Relaxed structures: BaMg2Sb2

In BaMg2Sb2, a fraction x of the Mg atoms was replaced by Cd. Every composition used one cell of 10 atoms with 4 of these sites, and the atoms and the lattice relaxed.

BaMg2Sb2 (I4/mmm), relaxed in HSEsol (our DFT code):
{"group": "I4/mmm", "cell": {"a": 4.522, "c": 14.601}, "sites": [["Ba", "2a", 0, 0, 0], ["Mg", "4d", 0, 0.5, 0.25], ["Sb", "4e", 0, 0, 0.3697]]}

BaMg2Sb2 (started in I4/mmm), relaxed in optB88-vdW (SIESTA):
{"group": "Fmmm", "cell": {"a": 6.47, "b": 6.472, "c": 14.884}, "sites": [["Ba", "4a", 0, 0, 0], ["Mg", "8f", 0.25, 0.25, 0.25], ["Sb", "8i", 0, 0, 0.3702]]}

Ba2Mg3CdSb4 (C222), relaxed in PBEsol (our DFT code):
{"group": "C222", "cell": {"a": 6.377, "b": 14.58, "c": 6.38}, "sites": [["Ba", "4k", 0.25, 0.25, 0.7437], ["Cd", "2d", 0, 0, 0.5], ["Mg", "2a", 0, 0, 0], ["Mg", "2b", 0, 0.5, 0], ["Mg", "2c", 0, 0.5, 0.5], ["Sb", "8l", 0.2477, 0.3763, 0.2468]]}

Ba2Mg3CdSb4 (C222), relaxed in HSE06 (our DFT code):
{"group": "C222", "cell": {"a": 6.44, "b": 14.87, "c": 6.439}, "sites": [["Ba", "4k", 0.25, 0.25, 0.7442], ["Cd", "2d", 0, 0, 0.5], ["Mg", "2a", 0, 0, 0], ["Mg", "2b", 0, 0.5, 0], ["Mg", "2c", 0, 0.5, 0.5], ["Sb", "8l", 0.2468, 0.3799, 0.2462]]}

BaMgCdSb2 (F222), relaxed in r2SCAN (our DFT code):
{"group": "F222", "cell": {"a": 6.436, "b": 6.437, "c": 14.974}, "sites": [["Ba", "4a", 0, 0, 0], ["Cd", "4c", 0.25, 0.25, 0.25], ["Mg", "4d", 0.25, 0.25, 0.75], ["Sb", "8g", 0, 0, 0.3711]]}

BaMgCdSb2 (F222), relaxed in PBEsol (our DFT code):
{"group": "F222", "cell": {"a": 6.365, "b": 6.368, "c": 14.584}, "sites": [["Ba", "4a", 0, 0, 0], ["Cd", "4c", 0.25, 0.25, 0.25], ["Mg", "4d", 0.25, 0.25, 0.75], ["Sb", "8g", 0, 0, 0.3754]]}

BaMgCdSb2 (F222), relaxed in HSEsol (our DFT code):
{"group": "F222", "cell": {"a": 6.361, "b": 6.362, "c": 14.735}, "sites": [["Ba", "4a", 0, 0, 0], ["Cd", "4c", 0.25, 0.25, 0.25], ["Mg", "4d", 0.25, 0.25, 0.75], ["Sb", "8g", 0, 0, 0.3726]]}

BaMgCdSb2 (started in F222), relaxed in HSE06 (our DFT code):
{"group": "I-4m2", "cell": {"a": 4.55, "c": 14.922}, "sites": [["Ba", "2a", 0, 0, 0], ["Cd", "2c", 0, 0.5, 0.25], ["Mg", "2d", 0, 0.5, 0.75], ["Sb", "4e", 0, 0, 0.3717]]}

BaMgCdSb2 (F222), relaxed in optB88-vdW (SIESTA):
{"group": "F222", "cell": {"a": 6.452, "b": 6.454, "c": 14.986}, "sites": [["Ba", "4a", 0, 0, 0], ["Cd", "4c", 0.25, 0.25, 0.25], ["Mg", "4d", 0.25, 0.25, 0.75], ["Sb", "8g", 0, 0, 0.3745]]}

Ba2MgCd3Sb4 (C222), relaxed in PBEsol (our DFT code):
{"group": "C222", "cell": {"a": 6.369, "b": 14.566, "c": 6.374}, "sites": [["Ba", "4k", 0.25, 0.25, 0.7438], ["Cd", "2b", 0, 0.5, 0], ["Cd", "2c", 0, 0.5, 0.5], ["Cd", "2d", 0, 0, 0.5], ["Mg", "2a", 0, 0, 0], ["Sb", "8l", 0.2479, 0.1269, 0.2468]]}

Ba2MgCd3Sb4 (C222), relaxed in HSE06 (our DFT code):
{"group": "C222", "cell": {"a": 6.443, "b": 14.958, "c": 6.442}, "sites": [["Ba", "4k", 0.25, 0.25, 0.7442], ["Cd", "2b", 0, 0.5, 0], ["Cd", "2c", 0, 0.5, 0.5], ["Cd", "2d", 0, 0, 0.5], ["Mg", "2a", 0, 0, 0], ["Sb", "8l", 0.2469, 0.1232, 0.2462]]}

BaCd2Sb2 (Fmmm), relaxed in r2SCAN (our DFT code):
{"group": "Fmmm", "cell": {"a": 6.453, "b": 6.454, "c": 14.994}, "sites": [["Ba", "4a", 0, 0, 0], ["Cd", "8f", 0.25, 0.25, 0.25], ["Sb", "8i", 0, 0, 0.3742]]}

BaCd2Sb2 (Fmmm), relaxed in PBEsol (our DFT code):
{"group": "Fmmm", "cell": {"a": 6.378, "b": 6.383, "c": 14.522}, "sites": [["Ba", "4a", 0, 0, 0], ["Cd", "8f", 0.25, 0.25, 0.25], ["Sb", "8i", 0, 0, 0.3784]]}

BaCd2Sb2 (Fmmm), relaxed in HSE06 (our DFT code):
{"group": "Fmmm", "cell": {"a": 6.458, "b": 6.459, "c": 14.946}, "sites": [["Ba", "4a", 0, 0, 0], ["Cd", "8f", 0.25, 0.25, 0.25], ["Sb", "8i", 0, 0, 0.3748]]}

BaCd2Sb2 (Fmmm), relaxed in optB88-vdW (SIESTA):
{"group": "Fmmm", "cell": {"a": 6.485, "b": 6.489, "c": 14.914}, "sites": [["Ba", "4a", 0, 0, 0], ["Cd", "8f", 0.25, 0.25, 0.25], ["Sb", "8i", 0, 0, 0.3785]]}
